Relaxed structures: MgSiO3

A uniaxial stress strained MgSiO3 along [1-100]. Positive strain is tensile. The atoms and the rest of the lattice relaxed, so that the only stress is the imposed one.

MgSiO3 (R-3), -1.5% uniaxial strain along [1-100], relaxed in HSE06 (VASP):
{"group": "P-1", "cell": {"a": 4.676, "b": 4.677, "c": 5.271, "alpha": 116.33, "beta": 90.53, "gamma": 119.0}, "sites": [["Mg", "2i", 0.143, 0.281, 0.4217], ["O", "2i", 0.061, 0.7651, 0.2201], ["O", "2i", 0.2958, 0.8439, 0.7805], ["O", "2i", 0.4548, 0.5167, 0.2208], ["Si", "2i", 0.3413, 0.6847, 0.0254]]}

MgSiO3 (R-3), -1.5% uniaxial strain along [1-100], relaxed in PBEsol (VASP):
{"group": "P-1", "cell": {"a": 4.701, "b": 4.701, "c": 5.286, "alpha": 63.61, "beta": 63.89, "gamma": 61.0}, "sites": [["Mg", "2i", 0.1429, 0.1405, 0.5787], ["O", "2i", 0.0609, 0.4558, 0.7784], ["O", "2i", 0.2952, 0.9364, 0.221], ["O", "2i", 0.4553, 0.7049, 0.7778], ["Si", "2i", 0.3415, 0.341, 0.9737]]}

MgSiO3 (R-3), -3% uniaxial strain along [1-100], relaxed in HSE06 (VASP):
{"group": "P-1", "cell": {"a": 4.629, "b": 4.63, "c": 5.267, "alpha": 116.05, "beta": 91.04, "gamma": 117.97}, "sites": [["Mg", "2i", 0.1458, 0.2815, 0.4229], ["O", "2i", 0.0597, 0.7642, 0.2199], ["O", "2i", 0.2954, 0.8465, 0.7813], ["O", "2i", 0.4548, 0.5167, 0.2213], ["Si", "2i", 0.3406, 0.6855, 0.025]]}

MgSiO3 (R-3), -3% uniaxial strain along [1-100], relaxed in PBEsol (VASP):
{"group": "P-1", "cell": {"a": 4.653, "b": 4.654, "c": 5.283, "alpha": 116.13, "beta": 91.02, "gamma": 117.97}, "sites": [["Mg", "2i", 0.1457, 0.2814, 0.4226], ["O", "2i", 0.0595, 0.7648, 0.2213], ["O", "2i", 0.2948, 0.8453, 0.7799], ["O", "2i", 0.4552, 0.5172, 0.2226], ["Si", "2i", 0.3408, 0.6861, 0.0258]]}

MgSiO3 (R-3), -3% uniaxial strain along [1-100], relaxed in r2SCAN (VASP):
{"group": "P-1", "cell": {"a": 4.636, "b": 4.637, "c": 5.265, "alpha": 63.87, "beta": 64.48, "gamma": 62.02}, "sites": [["Mg", "2i", 0.1462, 0.142, 0.5753], ["O", "2i", 0.06, 0.4552, 0.779], ["O", "2i", 0.2943, 0.9348, 0.2196], ["O", "2i", 0.4544, 0.7056, 0.7778], ["Si", "2i", 0.3411, 0.3399, 0.9735]]}

MgSiO3 (R-3), -4.5% uniaxial strain along [1-100], relaxed in HSE06 (VASP):
{"group": "P-1", "cell": {"a": 4.583, "b": 4.585, "c": 5.263, "alpha": 115.77, "beta": 91.53, "gamma": 116.92}, "sites": [["Mg", "2i", 0.1486, 0.2818, 0.4241], ["O", "2i", 0.0581, 0.7632, 0.2196], ["O", "2i", 0.295, 0.8494, 0.7821], ["O", "2i", 0.4547, 0.5164, 0.2216], ["Si", "2i", 0.3398, 0.6864, 0.0244]]}

MgSiO3 (R-3), -4.5% uniaxial strain along [1-100], relaxed in PBEsol (VASP):
{"group": "P-1", "cell": {"a": 4.606, "b": 4.609, "c": 5.279, "alpha": 115.85, "beta": 91.51, "gamma": 116.92}, "sites": [["Mg", "2i", 0.1485, 0.2817, 0.4239], ["O", "2i", 0.0578, 0.7637, 0.221], ["O", "2i", 0.2946, 0.8484, 0.7808], ["O", "2i", 0.455, 0.5169, 0.2229], ["Si", "2i", 0.34, 0.6869, 0.0252]]}

MgSiO3 (R-3), -4.5% uniaxial strain along [1-100], relaxed in r2SCAN (VASP):
{"group": "P-1", "cell": {"a": 4.589, "b": 4.591, "c": 5.261, "alpha": 115.85, "beta": 91.49, "gamma": 116.94}, "sites": [["Mg", "2i", 0.1489, 0.2831, 0.426], ["O", "2i", 0.0584, 0.7648, 0.2207], ["O", "2i", 0.2939, 0.8484, 0.7812], ["O", "2i", 0.4542, 0.5163, 0.2225], ["Si", "2i", 0.3403, 0.6875, 0.0259]]}

MgSiO3 (R-3), -4.5% uniaxial strain along [1-100], other dimensions held, relaxed in HSE06 (VASP):
{"group": "P-1", "cell": {"a": 4.565, "b": 4.565, "c": 5.214, "alpha": 64.69, "beta": 64.69, "gamma": 62.31}, "sites": [["Mg", "2i", 0.141, 0.1483, 0.5734], ["O", "2i", 0.0648, 0.7067, 0.7802], ["O", "2i", 0.2949, 0.5466, 0.2217], ["O", "2i", 0.4542, 0.0602, 0.7789], ["Si", "2i", 0.3395, 0.3401, 0.975]]}

MgSiO3 (R-3), -4.5% uniaxial strain along [1-100], other dimensions held, relaxed in PBEsol (VASP):
{"group": "P-1", "cell": {"a": 4.589, "b": 4.589, "c": 5.228, "alpha": 64.63, "beta": 64.63, "gamma": 62.31}, "sites": [["Mg", "2i", 0.1408, 0.1482, 0.5738], ["O", "2i", 0.0651, 0.7072, 0.7789], ["O", "2i", 0.2941, 0.5462, 0.2229], ["O", "2i", 0.4552, 0.06, 0.7774], ["Si", "2i", 0.3397, 0.3404, 0.9742]]}

MgSiO3 (R-3), -4.5% uniaxial strain along [1-100], other dimensions held, relaxed in r2SCAN (VASP):
{"group": "P-1", "cell": {"a": 4.572, "b": 4.572, "c": 5.211, "alpha": 64.64, "beta": 64.64, "gamma": 62.31}, "sites": [["Mg", "2i", 0.1416, 0.1487, 0.5717], ["O", "2i", 0.0649, 0.7078, 0.7794], ["O", "2i", 0.2939, 0.547, 0.2225], ["O", "2i", 0.4539, 0.0605, 0.7778], ["Si", "2i", 0.3399, 0.3406, 0.9736]]}
